Relaxed structures: TiNiCu2

The outermost plane of Cu on both faces of a (010) film of TiNiCu2 was replaced by Co, Ag or Pt. The film has 16 atoms in its cell. They relaxed, at the in-plane lattice that an earlier step gave it.

A (010) film of TiNiCu2, about 8 Å thick (on the ordered crystal's own axes), relaxed in PBEsol:
16
Lattice="5.5356 -0.0004 0 -1.9152 4.6916 0 0 0 18.6312" pbc="T T F"
Cu 2.017 0.472 6.528
Cu 0.823 2.725 6.543
Ti 3.451 3.551 6.474
Ni 4.412 1.199 6.639
Cu 1.591 4.288 8.325
Ti 0.346 1.018 8.369
Cu 2.728 1.998 8.369
Ni -0.749 3.375 8.399
Ni 4.369 1.316 10.232
Cu 2.029 0.403 10.306
Cu 0.892 2.694 10.262
Ti 3.274 3.673 10.262
Ni -0.792 3.492 11.992
Cu 2.797 1.966 12.089
Cu 1.603 4.219 12.103
Ti 0.169 1.14 12.157

A (010) film of TiNiCu2, about 8 Å thick (on the ordered crystal's own axes), with Co for the outermost Cu, spin-polarized, relaxed in PBEsol:
16
Lattice="5.5356 -0.0004 0 -1.9152 4.6916 0 0 0 18.6821" pbc="T T F"
Ni 4.345 0.684 6.434
Ti 4.038 3.261 6.383
Co 0.796 2.589 6.638
Co 1.85 0.301 6.675
Ti 0.251 1.092 8.229
Cu 2.827 1.932 8.257
Cu 1.673 4.157 8.38
Ni -0.651 3.426 8.571
Ni 4.271 1.265 10.111
Cu 1.947 0.534 10.302
Cu 0.794 2.759 10.425
Ti 3.369 3.599 10.453
Co 2.824 2.102 12.044
Co 1.771 4.39 12.007
Ni -0.725 4.007 12.248
Ti -0.417 1.431 12.299

A (010) film of TiNiCu2, about 8 Å thick (on the ordered crystal's own axes), with Ag for the outermost Cu, relaxed in PBEsol:
16
Lattice="5.5356 -0.0004 0 -1.9152 4.6916 0 0 0 18.6821" pbc="T T F"
Ag 1.927 0.843 6.095
Ag 0.589 3.023 6.264
Ti 3.39 3.538 6.516
Ni 4.426 1.108 6.634
Ti 0.395 1.035 8.361
Cu 2.75 1.981 8.42
Cu 1.568 4.291 8.361
Ni -0.801 3.385 8.499
Ni 4.422 1.306 10.183
Cu 2.052 0.4 10.321
Cu 0.87 2.71 10.262
Ti 3.225 3.656 10.321
Ni -0.806 3.583 12.048
Ti 0.23 1.153 12.166
Ag 3.032 1.668 12.418
Ag 1.693 3.848 12.587

A (010) film of TiNiCu2, about 8 Å thick (on the ordered crystal's own axes), with Pt for the outermost Cu, relaxed in PBEsol (doubtful: the cells may differ in a second way, such as a distortion that only some of them made, so their differences needn't come from the stated change):
16
Lattice="5.5356 -0.0004 0 -1.9152 4.6916 0 0 0 18.6821" pbc="T T F"
Pt 1.37 0.658 6.257
Ni 4.204 0.731 6.389
Pt 0.87 3.159 6.377
Ti 3.554 3.212 6.386
Ti -0.011 1.545 8.284
Cu 2.828 1.499 8.303
Ni -0.632 3.925 8.383
Cu 2.08 3.937 8.422
Cu 1.541 0.754 10.26
Ni 4.252 0.766 10.299
Ti 3.631 3.147 10.398
Cu 0.792 3.192 10.379
Ti 0.067 1.479 12.296
Pt 2.75 1.533 12.305
Ni -0.583 3.96 12.293
Pt 2.25 4.033 12.425
